Cubic MgYAuSn from first principles

This crystal was built from MgYAuIn (F-43m; itself made from MgSmCd2 by substitution) by replacing In by Sn.

Structure relaxed by PBE in the program VASP. Relaxed separately: the machine-learned potential PET-OMat-S.

Computing times, on virtual CPUs of a shared server
Method | k-points | One run
PBE (VASP) | 9×9×9 | 48 s on 1 CPU
LAK (VASP) | 9×9×9 | 4.1 min on 1 CPU
PET-OMat-S | n/a | under 1 s on 1 CPU
One run is the wall time to compute the 4-atom cell from scratch, at fixed geometry with those k-points, plus any analysis of its bands, orbitals and charges, which differs between methods.

Property | Method and value
Formation energy (eV/atom) | PBE gives −0.605, PET-OMat-S gives −0.629
Volume per atom (Å³) | PBE gives 22.94, PET-OMat-S gives 22.92
Bulk modulus (GPa) | PET-OMat-S gives 66

It has no band gap in PBE.

At 0 K, PET-OMat-S finds a vibration that is very soft or unstable.

The crystal is cubic (F-43m). Its primitive cell in JSON:
{"lattice_angstrom": [[0.0, 3.5799, 3.5799], [3.5799, 0.0, 3.5799], [3.5799, 3.5799, 0.0]], "species": ["Mg", "Y", "Sn", "Au"], "fractional": [[0.5, 0.5, 0.5], [0.0, 0.0, 0.0], [0.75, 0.75, 0.75], [0.25, 0.25, 0.25]]}